Computed properties of PtPd4Ag2Au2 (Immm)

PtPd4Ag2Au2 was built from PtPd4Ag4 (I4/mmm) by replacing 50% of the Ag by Au in an ordered pattern.

Method
We optimised the atoms and lattice with plane-wave r2SCAN in VASP, keeping the symmetry. For comparison we relaxed it with PBEsol (VASP) and the machine-learned potential PET-OMAD-S.

Computing times, on virtual CPUs of a shared Intel Xeon server
Method | k-points | One run
r2SCAN (VASP) | 9×9×9 | not given
r2SCAN (GPAW) | 9×9×9 | 17 min on 8 CPUs
PBEsol (VASP) | 9×9×9 | not given
SCAN+rVV10 (VASP) | 9×9×9 | not given
PET-OMAD-S | n/a | under 1 s on 1 CPU
One run is the wall time to compute the 9-atom cell from scratch, at fixed geometry with those k-points, plus any analysis of its bands, orbitals and charges, which differs between methods.

The density of states is a broadened average over interpolated bands, and can be 20% or more from the value at the Fermi level itself.

Properties
Formation energy (eV/atom): r2SCAN gives −0.076, PBEsol gives −0.055, PET-OMAD-S gives −0.043
Volume per atom (Å³): r2SCAN gives 16.01, PBEsol gives 15.50, PET-OMAD-S gives 15.49
Bulk modulus (GPa): PET-OMAD-S gives 173
Density of states within 0.4 eV of E_F (states/eV per atom): r2SCAN gives 0.70, PBEsol gives 0.80

It has no band gap in r2SCAN, and the states at the Fermi level are mainly Pd d.

Stability
At 0 K, PET-OMAD-S finds no imaginary vibration in a supercell of 72 atoms. Its r2SCAN energy of mixing from PtPd4Ag4 and PtPd4Au4 in the I4/mmm structure is −14 meV/atom.

Structure
The crystal is orthorhombic (Immm). Its primitive cell in POSCAR format:
PtPd4Ag2Au2
1.0
-4.268 4.2598 1.9812
4.268 -4.2598 1.9812
4.268 4.2598 -1.9812
Pd Au Ag Pt
4 2 2 1
Direct
0.3352 0.3349 0.67
0.6648 0.6651 0.33
0.3352 0.6651 0.0003
0.6648 0.3349 0.9997
0 0.3295 0.3295
0 0.6705 0.6705
0.3304 0 0.3304
0.6696 0 0.6696
0 0 0